Ta2SnS4Te2 (P3m1)

This crystal was modelled from Ta2MoS4Te2 (P3m1) by replacing Mo by Sn.

r2SCAN+D3(BJ): meta-GGA DFT (VASP), gave the structure

Computing times, on virtual CPUs of a shared Intel Xeon server
Method | k-points | One run
r2SCAN+D3(BJ) (VASP) | 10×10×2 | not given
r2SCAN+D3(BJ) (GPAW) | 10×10×2 | 2.3 min on 6 CPUs
One run is the wall time to compute the 9-atom cell from scratch, at fixed geometry with those k-points, plus any analysis of its bands, orbitals and charges, which differs between methods.

An atom moved by 0.8 Å as the cell relaxed, so its bonds may not be those that it was built with. A machine-learned potential finds that this structure, once disturbed, distorts and gains at least 30 meV per atom. The formation energy's elemental references include the S8 molecule. The density of states is a broadened average over interpolated bands, and can be 20% or more from the value at the Fermi level itself.

The crystal is trigonal, P3m1 (No. 156), with a = 3.336 Å, c = 21.317 Å. Its sites are S 1a (0, 0, 0.2261), 1a (0, 0, 0.3713), 1b (1/3, 2/3, 0.0839), 1b (1/3, 2/3, 0.9388); Sn 1a (0, 0, 0.6480); Te 1b (1/3, 2/3, 0.5243), 1b (1/3, 2/3, 0.7731); Ta 1a (0, 0, 0.0115), 1b (1/3, 2/3, 0.2984).

Property | r2SCAN+D3(BJ)
Formation energy (eV/atom) | −0.758
Volume per atom (Å³) | 22.82
Density of states at E_F (states/eV per atom) | 0.65

It has no band gap in r2SCAN+D3(BJ).